Relaxed structures: Al2Ga3N3As2

In Al2Ga3N3As2, every As atom was replaced by P or Sb. Each began in the structure of Al2Ga3N3As2, and the atoms and the lattice relaxed within its symmetry.

Al2Ga3N3Sb2 (R3m), unstable to distortion according to a learned potential, relaxed in rev-vdW-DF2 (VASP):
{"group": "R3m", "cell": {"a": 3.17, "c": 59.495}, "sites": [["Al", "3a", 0, 0, 0.7819], ["Al", "3a", 0, 0, 0.9713], ["Ga", "3a", 0, 0, 0.2166], ["Ga", "3a", 0, 0, 0.4047], ["Ga", "3a", 0, 0, 0.5945], ["N", "3a", 0, 0, 0.5617], ["N", "3a", 0, 0, 0.7499], ["N", "3a", 0, 0, 0.9393], ["Sb", "3a", 0, 0, 0.171], ["Sb", "3a", 0, 0, 0.359]]}
